Relaxed structures: In2STe2

In In2STe2, every In atom was replaced by Al or Ga. Each began in the structure of In2STe2, and the atoms and the lattice relaxed within its symmetry.

In2STe2 (I41md), relaxed in HSE06 (our DFT code):
{"group": "I4_1md", "cell": {"a": 7.888, "c": 13.263}, "sites": [["In", "8b", 0, 0.2442, 0.7501], ["S", "4a", 0, 0, 0.3995], ["Te", "8b", 0, 0.2398, 0.9618]]}

In2STe2 (I41md), relaxed in PBEsol (our DFT code):
{"group": "I4_1md", "cell": {"a": 7.811, "c": 13.095}, "sites": [["In", "8b", 0, 0.2441, 0.7499], ["S", "4a", 0, 0, 0.396], ["Te", "8b", 0, 0.2352, 0.9637]]}

In2STe2 (I41md), relaxed in r2SCAN (our DFT code):
{"group": "I4_1md", "cell": {"a": 7.899, "c": 13.187}, "sites": [["In", "8b", 0, 0.2441, 0.7497], ["S", "4a", 0, 0, 0.3979], ["Te", "8b", 0, 0.2387, 0.963]]}

In2STe2 (I41md), relaxed in AM05 (VASP):
{"group": "I4_1md", "cell": {"a": 7.861, "c": 13.252}, "sites": [["In", "8b", 0, 0.2439, 0.7501], ["S", "4a", 0, 0, 0.399], ["Te", "8b", 0, 0.2375, 0.962]]}

In2STe2 (I41md), relaxed in MS-PBEl (VASP):
{"group": "I4_1md", "cell": {"a": 7.95, "c": 13.352}, "sites": [["In", "8b", 0, 0.2439, 0.7502], ["S", "4a", 0, 0, 0.3995], ["Te", "8b", 0, 0.2406, 0.9617]]}

In2STe2 (I41md), relaxed in LDA (CP2K):
{"group": "I4_1md", "cell": {"a": 7.748, "c": 12.883}, "sites": [["In", "8b", 0, 0.245, 0.7497], ["S", "4a", 0, 0, 0.393], ["Te", "8b", 0, 0.2348, 0.9655]]}

Al2STe2 (I41md), unstable to distortion according to a learned potential, relaxed in PBEsol (our DFT code):
{"group": "I4_1md", "cell": {"a": 7.408, "c": 12.277}, "sites": [["Al", "8b", 0, 0.2446, 0.7479], ["S", "4a", 0, 0, 0.4027], ["Te", "8b", 0, 0.2405, 0.9624]]}

Al2STe2 (I41md), unstable to distortion according to a learned potential, relaxed in r2SCAN (our DFT code):
{"group": "I4_1md", "cell": {"a": 7.462, "c": 12.38}, "sites": [["Al", "8b", 0, 0.2445, 0.7479], ["S", "4a", 0, 0, 0.4057], ["Te", "8b", 0, 0.2435, 0.9609]]}

Al2STe2 (I41md), unstable to distortion according to a learned potential, relaxed in AM05 (VASP):
{"group": "I4_1md", "cell": {"a": 7.443, "c": 12.407}, "sites": [["Al", "8b", 0, 0.2445, 0.748], ["S", "4a", 0, 0, 0.4052], ["Te", "8b", 0, 0.2417, 0.961]]}

Al2STe2 (I41md), unstable to distortion according to a learned potential, relaxed in MS-PBEl (VASP):
{"group": "I4_1md", "cell": {"a": 7.508, "c": 12.544}, "sites": [["Al", "8b", 0, 0.2451, 0.7482], ["S", "4a", 0, 0, 0.4072], ["Te", "8b", 0, 0.2449, 0.9599]]}

Al2STe2 (I41md), unstable to distortion according to a learned potential, relaxed in LDA (CP2K):
{"group": "I4_1md", "cell": {"a": 7.348, "c": 12.095}, "sites": [["Al", "8b", 0, 0.2455, 0.7477], ["S", "4a", 0, 0, 0.4007], ["Te", "8b", 0, 0.2408, 0.9636]]}

Ga2STe2 (I41md), unstable to distortion according to a learned potential, relaxed in PBEsol (our DFT code):
{"group": "I4_1md", "cell": {"a": 7.394, "c": 12.289}, "sites": [["Ga", "8b", 0, 0.246, 0.7492], ["S", "4a", 0, 0, 0.3995], ["Te", "8b", 0, 0.2406, 0.9626]]}

Ga2STe2 (I41md), unstable to distortion according to a learned potential, relaxed in r2SCAN (our DFT code):
{"group": "I4_1md", "cell": {"a": 7.453, "c": 12.372}, "sites": [["Ga", "8b", 0, 0.2459, 0.7492], ["S", "4a", 0, 0, 0.4016], ["Te", "8b", 0, 0.2433, 0.9617]]}

Ga2STe2 (I41md), unstable to distortion according to a learned potential, relaxed in AM05 (VASP):
{"group": "I4_1md", "cell": {"a": 7.428, "c": 12.419}, "sites": [["Ga", "8b", 0, 0.246, 0.7494], ["S", "4a", 0, 0, 0.402], ["Te", "8b", 0, 0.2421, 0.9612]]}

Ga2STe2 (I41md), unstable to distortion according to a learned potential, relaxed in MS-PBEl (VASP):
{"group": "I4_1md", "cell": {"a": 7.504, "c": 12.469}, "sites": [["Ga", "8b", 0, 0.2486, 0.7496], ["S", "4a", 0, 0, 0.4014], ["Te", "8b", 0, 0.2458, 0.9613]]}

Ga2STe2 (I41md), unstable to distortion according to a learned potential, relaxed in LDA (CP2K):
{"group": "I4_1md", "cell": {"a": 7.34, "c": 12.12}, "sites": [["Ga", "8b", 0, 0.2467, 0.749], ["S", "4a", 0, 0, 0.3973], ["Te", "8b", 0, 0.2405, 0.964]]}

Ga2STe2 (I41md), held on the lattice of In2STe2, relaxed in HSE06 (our DFT code):
{"group": "I4_1md", "cell": {"a": 7.889, "c": 13.262}, "sites": [["Ga", "8b", 0, 0.2463, 0.7499], ["S", "4a", 0, 0, 0.4162], ["Te", "8b", 0, 0.2569, 0.9536]]}

Ga2STe2 (I41md), held on the lattice of In2STe2, relaxed in PBEsol (our DFT code):
{"group": "I4_1md", "cell": {"a": 7.811, "c": 13.095}, "sites": [["Ga", "8b", 0, 0.2458, 0.7497], ["S", "4a", 0, 0, 0.4138], ["Te", "8b", 0, 0.2533, 0.955]]}

Ga2STe2 (I41md), held on the lattice of In2STe2, relaxed in r2SCAN (our DFT code):
{"group": "I4_1md", "cell": {"a": 7.899, "c": 13.188}, "sites": [["Ga", "8b", 0, 0.2462, 0.7496], ["S", "4a", 0, 0, 0.4156], ["Te", "8b", 0, 0.2559, 0.9542]]}

Ga2STe2 (I41md), held on the lattice of In2STe2, relaxed in AM05 (VASP):
{"group": "I4_1md", "cell": {"a": 7.861, "c": 13.251}, "sites": [["Ga", "8b", 0, 0.2463, 0.7499], ["S", "4a", 0, 0, 0.4159], ["Te", "8b", 0, 0.2552, 0.9538]]}

Ga2STe2 (I41md), held on the lattice of In2STe2, relaxed in MS-PBEl (VASP):
{"group": "I4_1md", "cell": {"a": 7.949, "c": 13.355}, "sites": [["Ga", "8b", 0, 0.246, 0.7501], ["S", "4a", 0, 0, 0.4162], ["Te", "8b", 0, 0.2578, 0.9534]]}

Ga2STe2 (I41md), held on the lattice of In2STe2, relaxed in LDA (CP2K):
{"group": "I4_1md", "cell": {"a": 7.747, "c": 12.886}, "sites": [["Ga", "8b", 0, 0.2463, 0.7494], ["S", "4a", 0, 0, 0.4117], ["Te", "8b", 0, 0.2523, 0.9564]]}
